Computed properties of H2SiMoO6 (R-3)

This crystal was derived from H2SnMoO6 (R-3; itself made from LiNbO3 by substitution) by replacing Sn by Si.

We optimised the atoms and lattice with plane-wave PBE in GPAW, keeping the symmetry. We then ran G0W0@PBE (VASP) on the result. For comparison we relaxed it with the machine-learned potential SevenNet-l3i5.

Computing times, on virtual CPUs of a shared Intel Xeon (Granite Rapids) server
Method | k-points | One run
PBE (GPAW) | 7×7×7 | not given
r2SCAN (our DFT code) | 7×7×7 | 28 s on 1 CPU
HSE06 (our DFT code) | 4×4×4 | 44 s on 1 CPU
G0W0@PBE (VASP) | 3×3×3 | not given
SevenNet-l3i5 | n/a | under 1 s on 1 CPU
One run is the wall time to compute the 10-atom cell from scratch, at fixed geometry with those k-points, plus any analysis of its bands, orbitals and charges, which differs between methods.

A machine-learned potential finds that this structure, once disturbed, distorts and gains at least 233 meV per atom. The G0W0@PBE k-mesh misses a band edge, which was reached by a step of 0.35 eV along the PBE bands.

data_H2SiMoO6
_symmetry_space_group_name_H-M 'R-3'
_symmetry_Int_Tables_number 148
_cell_length_a 4.475
_cell_length_b 4.475
_cell_length_c 13.33
_cell_angle_alpha 90
_cell_angle_beta 90
_cell_angle_gamma 120
loop_
_atom_site_label
_atom_site_fract_x
_atom_site_fract_y
_atom_site_fract_z
H1 0 0 0.2552
O1 0.3334 0.0127 0.2529
Mo1 0 0 0.5
Si1 0 0 0

Si has 6 O at 1.81 Å; Mo has 6 O at 1.93 Å; H has 3 O at 1.46 Å.

Property | Method and value
Band gap (eV) | PBE gives 1.30, G0W0@PBE gives 2.24
Formation energy (eV/atom) | PBE gives −1.464
Volume per atom (Å³) | PBE gives 7.71, SevenNet-l3i5 gives 7.89

In PBE the gap is indirect; the valence edge is mainly O p; the conduction edge is mainly Mo d.

At 0 K, SevenNet-l3i5 finds it unstable, with imaginary vibration at the zone centre (down to 1623i cm⁻¹).